Relaxed structures: CuSe2

Films of CuSe2 with (110) faces were cut to different thicknesses. Each has the bulk's composition, and bare surfaces. The in-plane lattice was held at the bulk's, and all atoms relaxed.

CuSe2 (Pa-3), relaxed in PBE (VASP):
{"group": "Pa-3", "cell": {"a": 6.176}, "sites": [["Cu", "4a", 0, 0, 0], ["Se", "8c", 0.1107, 0.6107, 0.8893]]}

The (110) surface of CuSe2 (Pa-3), 4.4 Å film, relaxed in PBE (VASP):
12
Lattice="6.1756 0 0 0 8.7336 0 0 0 17.1164" pbc="T T F"
Se 5.429 2.723 6.525
Se 6.098 7.916 6.916
Se 4.823 5.917 7.339
Se 1.248 2.14 7.989
Cu 3.796 2.208 8.121
Cu 0.222 4.274 8.064
Cu 0.708 8.709 8.995
Se 4.335 0.043 9.127
Cu 3.31 6.643 9.053
Se 1.735 5 9.777
Se 3.01 3.001 10.2
Se 2.341 8.194 10.591

The (110) surface of CuSe2 (Pa-3), 6.6 Å film, relaxed in PBE (VASP):
18
Lattice="6.1756 0 0 0 8.7336 0 0 0 19.2998" pbc="T T F"
Se 5.329 2.299 6.454
Se 5.382 5.644 7.492
Se 0.731 7.454 7.502
Cu 3.305 2.186 7.72
Cu 3.115 6.659 7.866
Se 0.735 2.238 8.21
Se 3.846 0.037 8.698
Cu 0 0 9.65
Cu 0 4.367 9.65
Se 2.29 5.248 9.585
Se 3.885 3.486 9.715
Se 2.329 8.696 10.602
Se 5.44 6.496 11.089
Cu 3.061 2.075 11.434
Cu 2.871 6.547 11.579
Se 5.444 1.279 11.797
Se 0.794 3.09 11.808
Se 0.846 6.435 12.846

The (110) surface of CuSe2 (Pa-3), 8.7 Å film, relaxed in PBE (VASP):
24
Lattice="6.1756 0 0 0 8.7336 0 0 0 21.4832" pbc="T T F"
Se 5.223 2.434 6.445
Se 0.787 7.394 7.443
Se 5.395 5.604 7.493
Cu 3.217 2.201 7.755
Cu 3.121 6.611 7.965
Se 0.68 2.265 8.165
Se 3.842 0.054 8.7
Cu 0.1 0.021 9.527
Cu 6.133 4.382 9.595
Se 3.772 3.405 9.819
Se 2.364 5.308 9.833
Se 2.42 0.001 10.63
Se 5.507 6.549 10.854
Se 5.452 1.242 11.651
Se 0.684 3.145 11.664
Cu 3.045 2.168 11.889
Cu 3.187 6.53 11.956
Se 0.755 6.496 12.783
Se 3.767 4.285 13.319
Cu 0.034 8.673 13.518
Cu 0.129 4.349 13.728
Se 2.308 0.947 13.99
Se 3.875 7.89 14.04
Se 2.135 4.116 15.039
